Orthorhombic Fe2GeO5 from first principles

The starting structure is that of Bi2SiO5 (Cmc21), with Bi replaced by Fe, and Si replaced by Ge.

Method
VASP relaxed the atoms and the lattice in PBE+U, with PBE PAW potentials (O, Fe_pv, Ge_d), a 520 eV cutoff, Gaussian smearing of 0.05 eV, U = 5.3 eV on Fe d and 5×5×5 k-points along the computed cell's own vectors. r2SCAN was run once at that geometry, with no U, from the same starting spins. The spins are collinear and spin–orbit coupling is left out, so no moment has an orbital part. An atom's moment is the part within a sphere round it, so the atoms' moments needn't add up to the cell's. In a test, such moments on V to Ni lay typically 0.2 to 0.4 μB from measured ordered moments. In a test, a search of spin orders like the one below ended with antiparallel spins for three in four known antiferromagnets, and with parallel ones for seven in eight ferromagnets.

Computing times, on virtual CPUs of a shared Intel Xeon server
Method | k-points | Work | Runs | Total CPU time
PBE+U (VASP) | 5×5×5 | 1 cell of 16 atoms, relaxed | 6 | 80 min
r2SCAN (VASP) | 5×5×5 | 1 cell of 16 atoms, fixed geometry | 1 | 38 min
A total includes any relaxation, mostly from another method's geometry, and further runs for band edges, spin states, other properties or references, whose cells and meshes can differ.

The PBE+U formation energy is against the pure elements, each relaxed by the same method but with no U on Fe. It includes the fitted corrections of Wang et al. (2021) that the Materials Project uses: −0.687 eV for each O and −2.256 eV for each Fe. In a test on known compounds, such values lay typically 0.05 eV per atom from measured enthalpies, and over 0.18 in one case of ten. It doesn't show whether the crystal is stable against other compounds.

Structure
The crystal is orthorhombic (Cmc21). Its 16-atom cell in fractional coordinates:
a, b, c = 7.553, 7.553, 5.07 Å; α, β, γ = 90°, 90°, 38.3°
O 0.2546 0.3033 0.4805
O 0.7454 0.6967 0.9805
O 0.3033 0.2546 0.9805
O 0.6967 0.7454 0.4805
O 0.7989 0.9984 0.4042
O 0.2011 0.0016 0.9042
O 0.3955 0.6045 0.4784
O 0.6045 0.3955 0.9784
O 0.0016 0.2011 0.4042
O 0.9984 0.7989 0.9042
Fe 0.6205 0.0079 0.718
Fe 0.3795 0.9921 0.218
Fe 0.0079 0.6205 0.218
Fe 0.9921 0.3795 0.718
Ge 0.7176 0.2824 0.3141
Ge 0.2824 0.7176 0.8141

Spin moments in μB, in the same order of atoms:
PBE+U: 0.04 −0.04 −0.04 0.04 0.01 −0.01 −0.01 0.01 0.01 −0.01 4.24 −4.24 −4.24 4.24 0.00 0.00
r2SCAN: 0.03 −0.03 −0.03 0.03 0.01 −0.01 −0.02 0.02 0.01 −0.01 4.03 −4.03 −4.03 4.03 0.00 0.00

Results
Property | Method and value
Net spin moment of the 16-atom cell | PBE+U gives 0.00 μB, r2SCAN gives 0.00 μB
Formation energy | PBE+U gives −1.704 eV/atom
Volume | PBE+U gives 11.20 Å³ per atom

In PBE+U the state given has antiparallel spins that cancel, and a gap at the computed k-points. Its spins started with sizes of 5 μB on Fe. The crystal was first relaxed from a start with parallel spins, and two other patterns of signs were then tried at that geometry. The lower lay 101 meV per atom of Fe below the first state, so it was relaxed in its turn and is the one given. The first had parallel spins, with a net moment of 20.00 μB for this cell. An order that wasn't tried may lie lower. The relaxation kept the symmetry of the atoms and their starting spins. Any distortions of under 0.02 Å were then averaged out.